Relaxed structures: Hf3ZrO8

The amount of Si in Hf3ZrO8 was varied, by putting it in place of one Hf atom (site 2 of 2) in cells of 48 and 24 atoms. In each cell the atoms and the lattice relaxed.

Si substituting for Hf (site 2 of 2) in Hf3ZrO8 (P-4m2), 8.33% Si, relaxed in PBEsol:
{"group": "I-4m2", "cell": {"a": 7.126, "c": 20.541}, "sites": [["Hf", "2b", 0, 0, 0.5], ["Hf", "4f", 0, 0.5, 0.5038], ["Hf", "16j", 0.2481, 0.2513, 0.8756], ["O", "8i", 0, 0.1996, 0.0446], ["O", "8i", 0, 0.2293, 0.5532], ["O", "8i", 0, 0.2474, 0.8014], ["O", "8i", 0, 0.2483, 0.3013], ["O", "8i", 0, 0.2509, 0.6764], ["O", "8i", 0, 0.2527, 0.1736], ["O", "8i", 0, 0.2908, 0.4272], ["O", "8i", 0, 0.2978, 0.9217], ["Si", "2a", 0, 0, 0], ["Zr", "2c", 0, 0.5, 0.25], ["Zr", "2d", 0, 0.5, 0.75], ["Zr", "4e", 0, 0, 0.25]]}

Si substituting for Hf (site 2 of 2) in Hf3ZrO8 (P-4m2), 16.7% Si, relaxed in PBEsol:
{"group": "I-42m", "cell": {"a": 5.017, "c": 20.431}, "sites": [["Hf", "2b", 0, 0, 0.5], ["Hf", "8h", 0, 0.5, 0.1234], ["O", "8i", 0.1913, 0.1913, 0.4233], ["O", "8i", 0.1964, 0.1964, 0.0458], ["O", "8i", 0.2464, 0.2464, 0.8015], ["O", "8i", 0.249, 0.249, 0.674], ["Si", "2a", 0, 0, 0], ["Zr", "4e", 0, 0, 0.2518]]}
